Crystal record: Ca4Ag4Te4ICl3 (Cm)

Ca4Ag4Te4ICl3 was built from CaAgTeI (R-3m) by replacing 75% of the I by Cl in an ordered pattern.

We optimised the atoms and lattice with plane-wave r2SCAN+D3(BJ) in VASP, keeping the symmetry. We then ran the hybrid HSE06+D3(BJ) (VASP) on the result. For comparison we relaxed it with rev-vdW-DF2 (VASP).

Computing times, on virtual CPUs of a shared Intel Xeon server
Method | k-points | One run
r2SCAN+D3(BJ) (VASP) | 6×4×6 | 3.3 min on 16 CPUs
rev-vdW-DF2 (VASP) | 6×4×6 | 3.1 min on 12 CPUs
HSE06+D3(BJ) (VASP) | 3×2×3 | 9 min on 16 CPUs
One run is the wall time to compute the 16-atom cell from scratch, at fixed geometry with those k-points, plus any analysis of its bands, orbitals and charges, which differs between methods.

Spin-orbit coupling is left out of the properties listed below, though the crystal holds I and Te. The formation energy's elemental references include the I2 molecule.

Method | Band gap (eV) | Formation energy (eV/atom) | Volume per atom (Å³) | Harmonic-mean electron mass (m_e)
r2SCAN+D3(BJ) | 2.19 | −1.451 | 28.36 | 0.325
HSE06+D3(BJ) | 2.55 | n/a | n/a | n/a
rev-vdW-DF2 | 1.61 | −1.306 | 28.47 | 0.264

In r2SCAN+D3(BJ) the gap is direct in this ordered cell; the valence edge is mainly Te p and Ag d; the conduction edge is mainly Te s and Ag s.

At 0 K, the machine-learned potential SevenNet-l3i5+D3(BJ) finds no imaginary vibration in a supercell of 32 atoms.

The crystal is monoclinic (Cm). Its primitive cell in POSCAR format:
Ca4Ag4Te4ICl3
1.0
2.2316 -3.8653 0
6.6996 3.868 0.0009
-2.2309 1.2889 13.1399
Ca Ag Te Cl I
4 4 4 3 1
Direct
0.1069 0.6896 0.2137
0.6033 0.2148 0.2066
0.8975 0.2977 0.795
0.4015 0.8011 0.803
0.2807 0.093 0.5614
0.7826 0.5941 0.5652
0.7215 0.9121 0.443
0.2214 0.4021 0.4428
0.1714 0.0564 0.3427
0.6748 0.5592 0.3496
0.8294 0.9417 0.6589
0.3285 0.4431 0.657
0.443 0.1576 0.886
0.9403 0.6375 0.8807
0.0565 0.3547 0.113
0.5408 0.8453 0.0816